Relaxed structures: GeCrTe3

In a sheet of GeCrTe3, a fraction x of the Cr atoms was replaced by Mo. Every composition used one cell of 10 atoms with 2 of these sites, and the atoms and the in-plane lattice relaxed.

A sheet of GeMoTe3, spin-polarized, not the ground state, relaxed in PBE (GPAW):
10
Lattice="7.0011 0 0 -3.5005 6.0631 0 0 0 16.5256" pbc="T T F"
Te 4.426 0 6.5
Te 1.287 2.23 6.5
Te -2.213 3.833 6.5
Ge 0 0 7.05
Mo 3.501 2.021 8.263
Mo 0 4.042 8.263
Ge 0 0 9.476
Te 2.575 0 10.025
Te -1.287 2.23 10.025
Te 2.213 3.833 10.025
